Relaxed structures: WSSe

Sheets with different numbers of (0001) layers were taken from layered WSSe, stacked as in the bulk. Indices refer to the conventional cell of the ordered crystal (P-3m1). Each sheet stands free in vacuum, and its atoms and in-plane lattice relaxed.

WSSe (P-3m1), relaxed in r2SCAN+D3(BJ) (VASP):
{"group": "P-3m1", "cell": {"a": 3.233, "c": 12.746}, "sites": [["S", "2d", "1/3", "2/3", 0.6203], ["Se", "2d", "1/3", "2/3", 0.8735], ["W", "2d", "1/3", "2/3", 0.2598]]}

A sheet of WSSe (P-3m1), 1 layer, relaxed in r2SCAN+D3(BJ) (VASP):
3
Lattice="3.236 0 0 -1.618 2.8025 0 0 0 16.2615" pbc="T T F"
Se 1.618 0.934 6.518
W 0 1.868 8.218
S 1.618 0.934 9.747

A sheet of WSSe (P-3m1), 2 layers, relaxed in r2SCAN+D3(BJ) (VASP):
6
Lattice="3.2344 0 0 -1.6172 2.8011 0 0 0 22.4338" pbc="T T F"
Se 1.617 0.934 6.444
W 0 1.867 8.144
S 1.617 0.934 9.672
S 0 1.867 12.762
W 1.617 0.934 14.29
Se 0 1.867 15.99

A sheet of WSSe (P-3m1), 3 layers, relaxed in r2SCAN+D3(BJ) (VASP):
9
Lattice="3.2337 0 0 -1.6169 2.8005 0 0 0 28.731" pbc="T T F"
Se 1.617 0.933 6.369
W 0 1.867 8.069
S 1.617 0.933 9.597
S 0 1.867 12.676
W 1.617 0.933 14.204
Se 0 1.867 15.903
Se 1.617 0.933 19.148
W 0 1.867 20.848
S 1.617 0.933 22.377

A sheet of WSSe (P-3m1), 4 layers, relaxed in r2SCAN+D3(BJ) (VASP):
12
Lattice="3.2334 0 0 -1.6167 2.8002 0 0 0 34.9033" pbc="T T F"
Se 1.617 0.933 6.293
W 0 1.867 7.993
S 1.617 0.933 9.521
S 0 1.867 12.603
W 1.617 0.933 14.131
Se 0 1.867 15.83
Se 1.617 0.933 19.073
W 0 1.867 20.772
S 1.617 0.933 22.3
S 0 1.867 25.382
W 1.617 0.933 26.911
Se 0 1.867 28.611
